Relaxed structures: MgSc2Au4Al

One point defect at a time was put into MgSc2Au4Al: Mg vacancy; Sc vacancy. The perfect cell has 32 atoms. Its lattice was held, and the atoms relaxed.

MgSc2Au4Al (R-3m), relaxed in r2SCAN:
{"group": "R-3m", "cell": {"a": 4.67, "c": 22.82}, "sites": [["Al", "3b", 0, 0, 0.5], ["Au", "6c", 0, 0, 0.1252], ["Au", "6c", 0, 0, 0.3785], ["Mg", "3a", 0, 0, 0], ["Sc", "6c", 0, 0, 0.2497]]}

MgSc2Au4Al (R-3m), relaxed in PBEsol:
{"group": "R-3m", "cell": {"a": 4.64, "c": 22.68}, "sites": [["Al", "3b", 0, 0, 0.5], ["Au", "6c", 0, 0, 0.1257], ["Au", "6c", 0, 0, 0.3786], ["Mg", "3a", 0, 0, 0], ["Sc", "6c", 0, 0, 0.2501]]}

A neutral Mg vacancy in MgSc2Au4Al (R-3m), 32-atom cell, relaxed in r2SCAN:
{"group": "R-3m", "cell": {"a": 9.341, "c": 22.82}, "sites": [["Al", "3b", 0, 0, 0.5], ["Al", "9d", 0, 0.5, 0.5], ["Au", "6c", 0, 0, 0.1265], ["Au", "6c", 0, 0, 0.3796], ["Au", "18h", 0.0056, 0.5028, 0.3787], ["Au", "18h", 0.0073, 0.5036, 0.1265], ["Mg", "9e", 0, 0.5, 0], ["Sc", "6c", 0, 0, 0.249], ["Sc", "18h", 0.0068, 0.5034, 0.7482]]}

A neutral Mg vacancy in MgSc2Au4Al (R-3m), 32-atom cell, relaxed in PBEsol:
{"group": "R-3m", "cell": {"a": 9.28, "c": 22.68}, "sites": [["Al", "3b", 0, 0, 0.5], ["Al", "9d", 0, 0.5, 0.5], ["Au", "6c", 0, 0, 0.1267], ["Au", "6c", 0, 0, 0.3798], ["Au", "18h", 0.0033, 0.5016, 0.3784], ["Au", "18h", 0.0062, 0.5031, 0.1268], ["Mg", "9e", 0, 0.5, 0], ["Sc", "6c", 0, 0, 0.2497], ["Sc", "18h", 0.0064, 0.5032, 0.7481]]}

A neutral Sc vacancy in MgSc2Au4Al (R-3m), 32-atom cell, relaxed in r2SCAN:
{"group": "R3m", "cell": {"a": 9.341, "c": 22.82}, "sites": [["Al", "3a", 0, 0, 0.4943], ["Al", "9b", 0.0007, 0.5004, 0.5012], ["Au", "3a", 0, 0, 0.1272], ["Au", "3a", 0, 0, 0.375], ["Au", "3a", 0, 0, 0.608], ["Au", "3a", 0, 0, 0.8549], ["Au", "9b", 0.0012, 0.5006, 0.3814], ["Au", "9b", 0.1676, 0.3352, 0.2093], ["Au", "9b", 0.1682, 0.3365, 0.9589], ["Au", "9b", 0.1695, 0.339, 0.4589], ["Mg", "3a", 0, 0, 0.0024], ["Mg", "9b", 0.1766, 0.3532, 0.3352], ["Sc", "3a", 0, 0, 0.2504], ["Sc", "9b", 0.1677, 0.3354, 0.0846], ["Sc", "9b", 0.1726, 0.3451, 0.5832]]}

A neutral Sc vacancy in MgSc2Au4Al (R-3m), 32-atom cell, relaxed in PBEsol:
{"group": "R3m", "cell": {"a": 9.28, "c": 22.68}, "sites": [["Al", "3a", 0, 0, 0.4944], ["Al", "9b", 0.0004, 0.5002, 0.5013], ["Au", "3a", 0, 0, 0.1275], ["Au", "3a", 0, 0, 0.3753], ["Au", "3a", 0, 0, 0.6088], ["Au", "3a", 0, 0, 0.8559], ["Au", "9b", 0.002, 0.501, 0.3816], ["Au", "9b", 0.1682, 0.3363, 0.2086], ["Au", "9b", 0.1688, 0.3376, 0.9585], ["Au", "9b", 0.1702, 0.3404, 0.4592], ["Mg", "3a", 0, 0, 0.0018], ["Mg", "9b", 0.1759, 0.3518, 0.3351], ["Sc", "3a", 0, 0, 0.2504], ["Sc", "9b", 0.1676, 0.3352, 0.0842], ["Sc", "9b", 0.1723, 0.3447, 0.5835]]}
